Computed properties of Ca3SeSi2C (Cmmm)

This crystal was modelled from Ca3SeC3 (Cmmm) by replacing 66.7% of the C by Si in an ordered pattern.

How was it computed?
Structure relaxed by r2SCAN in our DFT code. Relaxed separately: the hybrid HSE06 (our DFT code), PBEsol (our DFT code) and the machine-learned potential SevenNet-l3i5.

Computing times, on virtual CPUs of a shared AMD EPYC server
Method | k-points | One run
r2SCAN (our DFT code) | 8×8×8 | 76 s on 1 CPU
PBEsol (our DFT code) | 8×8×8 | 52 s on 1 CPU
TPSS (VASP) | 8×8×8 | not given
TM (VASP) | 8×8×8 | not given
HSE06 (our DFT code) | 8×8×8 | 48 s on 8 CPUs
HISS (our DFT code) | 8×8×8 | 46 s on 12 CPUs
SevenNet-l3i5 | n/a | under 1 s on 1 CPU
One run is the wall time to compute the 7-atom cell from scratch, at fixed geometry with those k-points, plus any analysis of its bands, orbitals and charges, which differs between methods.

The formation energy's elemental references include diamond-cubic C. HSE06 tends to make a metal's bands too wide and its moments too large, so a GGA is often nearer to measurement. The density of states is a broadened average over interpolated bands, and can be 20% or more from the value at the Fermi level itself.

Where are the atoms?
The crystal is orthorhombic, Cmmm (No. 65), with a = 6.024 Å, b = 12.773 Å, c = 5.015 Å. Its sites are C 2d (0, 0, 1/2); Si 4j (0, 0.1375, 1/2); Ca 2a (0, 0, 0), 4j (0, 0.3641, 1/2); Se 2b (0, 1/2, 0).

What does the calculation predict?
Formation energy (eV/atom): r2SCAN gives −0.607, HSE06 gives −0.484, PBEsol gives −0.463, SevenNet-l3i5 gives −0.520
Volume per atom (Å³): r2SCAN gives 27.56, HSE06 gives 27.71, PBEsol gives 26.53, SevenNet-l3i5 gives 28.88
Density of states within 0.4 eV of E_F (states/eV per atom): r2SCAN gives 0.21, HSE06 gives 0.13, PBEsol gives 0.26

It has no band gap in r2SCAN, and the states at the Fermi level are mainly Si p. It has none in HSE06 or HISS either.

What is known of its stability?
At 0 K, r2SCAN finds no imaginary vibration at the zone centre, though PBEsol finds almost no stiffness against one strain.